Relaxed structures: TiFeCoIn

In TiFeCoIn, every Ti atom was replaced by Zr or Hf. Each began in the structure of TiFeCoIn, and the atoms and the lattice relaxed within its symmetry.

HfFeCoIn (F-43m), relaxed in LDA (GPAW):
{"group": "F-43m", "cell": {"a": 6.076}, "sites": [["Co", "4c", 0.25, 0.25, 0.25], ["Fe", "4d", 0.25, 0.25, 0.75], ["Hf", "4b", 0, 0, 0.5], ["In", "4a", 0, 0, 0]]}

HfFeCoIn (F-43m), relaxed in r2SCAN (VASP):
{"group": "F-43m", "cell": {"a": 6.173}, "sites": [["Co", "4c", 0.25, 0.25, 0.25], ["Fe", "4d", 0.25, 0.25, 0.75], ["Hf", "4b", 0, 0, 0.5], ["In", "4a", 0, 0, 0]]}

HfFeCoIn (F-43m), held on the lattice of TiFeCoIn, spin-polarized, relaxed in PBEsol (VASP):
{"group": "F-43m", "cell": {"a": 5.97}, "sites": [["Co", "4c", 0.25, 0.25, 0.25], ["Fe", "4d", 0.25, 0.25, 0.75], ["Hf", "4b", 0, 0, 0.5], ["In", "4a", 0, 0, 0]]}

HfFeCoIn (F-43m), held on the lattice of TiFeCoIn, spin-polarized, relaxed in LDA (GPAW):
{"group": "F-43m", "cell": {"a": 5.907}, "sites": [["Co", "4c", 0.25, 0.25, 0.25], ["Fe", "4d", 0.25, 0.25, 0.75], ["Hf", "4b", 0, 0, 0.5], ["In", "4a", 0, 0, 0]]}

HfFeCoIn (F-43m), held on the lattice of TiFeCoIn, spin-polarized, relaxed in r2SCAN (VASP) (doubtful):
{"group": "F-43m", "cell": {"a": 6.011}, "sites": [["Co", "4c", 0.25, 0.25, 0.25], ["Fe", "4d", 0.25, 0.25, 0.75], ["Hf", "4b", 0, 0, 0.5], ["In", "4a", 0, 0, 0]]}
